Relaxed structures: SrZrO3

One point defect at a time was put into SrZrO3: Sr vacancy; Zr vacancy; Zr interstitial. The perfect cell has 40 atoms. Its lattice was held, and the atoms relaxed.

SrZrO3 (C2/m), relaxed in PBEsol:
{"group": "C2/m", "cell": {"a": 11.756, "b": 3.847, "c": 6.7, "beta": 96.17}, "sites": [["O", "4i", 0.0431, 0.5, 0.188], ["O", "4i", 0.1651, 0.5, 0.6252], ["O", "4i", 0.1738, 0, 0.9954], ["Sr", "4i", 0.1317, 0, 0.3743], ["Zr", "4i", 0.1274, 0.5, 0.9096]]}

A neutral Sr vacancy in SrZrO3 (C2/m), 40-atom cell, spin-polarized, relaxed in PBEsol:
39
Lattice="0 7.6939 0 0.7148 -3.847 -6.6622 -11.7563 0 0.0092" pbc="T T T"
O -1.39 0 -6.648
O -1.396 3.847 -6.644
O -8.922 3.847 -6.543
Zr -6.777 3.847 -6.195
Zr -0.903 -1.912 -6.068
Zr -6.712 0 -6.063
Zr -0.903 1.912 -6.068
O -10.753 -1.823 -5.422
O -4.781 0 -5.415
O -10.753 1.823 -5.422
O -4.822 3.847 -5.417
Sr -3.92 -1.931 -4.151
O -1.525 -1.891 -4.161
O -7.354 0 -4.165
Sr -3.92 1.931 -4.151
O -1.525 1.891 -4.161
O -6.768 3.847 -4.162
Sr -9.772 0 -4.149
Sr -1.095 3.847 -2.595
O -3.673 0 -2.503
Sr -1.247 0 -2.493
Sr -7.256 1.944 -2.532
O -3.591 3.847 -2.51
Sr -7.256 5.75 -2.532
O -9.598 1.688 -2.364
O -9.598 6.006 -2.364
O -6.275 0 -1.266
O -6.251 3.847 -1.27
O -0.386 1.908 -1.207
O -0.386 5.786 -1.207
Zr -4.305 0 -0.64
Zr -4.31 3.847 -0.645
Zr -10.186 1.889 -0.501
Zr -10.186 5.805 -0.501
O -7.917 1.943 0.005
O -3.886 1.913 -0.038
O -9.684 3.847 -0.036
O -7.917 5.751 0.005
O -3.886 5.781 -0.038

A neutral Zr vacancy in SrZrO3 (C2/m), 40-atom cell, spin-polarized, relaxed in PBEsol:
39
Lattice="0 7.6939 0 0.7148 -3.847 -6.6622 -11.7563 0 0.0092" pbc="T T T"
O -7.505 -1.696 -6.643
O -9.306 0.004 -6.616
O -1.309 0.001 -6.616
O -7.507 1.7 -6.642
O -1.308 3.848 -6.627
Zr -0.84 -1.919 -6.046
Zr -0.841 1.921 -6.046
Zr -6.759 0.001 -5.938
O -4.781 -0.001 -5.457
O -4.695 3.845 -5.471
O -10.67 -1.973 -5.407
O -10.672 1.984 -5.407
Sr -9.326 3.853 -4.423
Sr -3.976 -1.939 -4.165
O -1.552 -1.889 -4.174
Sr -9.789 0.006 -4.155
Sr -3.974 1.936 -4.165
O -1.552 1.887 -4.173
O -7.367 0.004 -4.029
O -6.84 3.854 -3.603
O -9.568 2.042 -2.601
Sr -1.214 3.847 -2.608
O -9.569 5.664 -2.601
O -3.728 -0.002 -2.505
Sr -1.319 0 -2.518
O -3.638 3.846 -2.505
Sr -7.2 1.825 -2.217
Sr -7.201 5.88 -2.215
O -0.468 1.944 -1.292
O -0.469 5.75 -1.292
O -6.203 3.851 -1.222
O -6.1 0.005 -1.12
Zr -10.265 1.927 -0.717
Zr -10.267 5.776 -0.717
Zr -4.201 3.847 -0.607
Zr -4.2 0 -0.541
O -9.958 0.004 -0.313
O -3.776 1.941 -0.016
O -3.776 5.753 -0.017

A neutral Zr interstitial in SrZrO3 (C2/m), 40-atom cell, spin-polarized, relaxed in PBEsol:
{"group": "C2/m", "cell": {"a": 13.401, "b": 7.694, "c": 11.756, "beta": 96.17}, "sites": [["O", "4i", 0.0607, 0, 0.1712], ["O", "4i", 0.067, 0.5, 0.1775], ["O", "4i", 0.1479, 0, 0.9557], ["O", "4i", 0.1597, 0.5, 0.9613], ["O", "4i", 0.2451, 0, 0.6715], ["O", "4i", 0.247, 0.5, 0.6741], ["O", "8j", 0.0599, 0.2538, 0.6511], ["O", "8j", 0.1583, 0.2465, 0.4545], ["O", "8j", 0.2492, 0.2495, 0.8231], ["Sr", "4i", 0.0619, 0, 0.3732], ["Sr", "4i", 0.067, 0.5, 0.3801], ["Sr", "8j", 0.0658, 0.2791, 0.8532], ["Zr", "2a", 0, 0, 0], ["Zr", "4i", 0.2055, 0.5, 0.1318], ["Zr", "4i", 0.2107, 0, 0.1316], ["Zr", "8j", 0.2052, 0.2501, 0.6255]]}
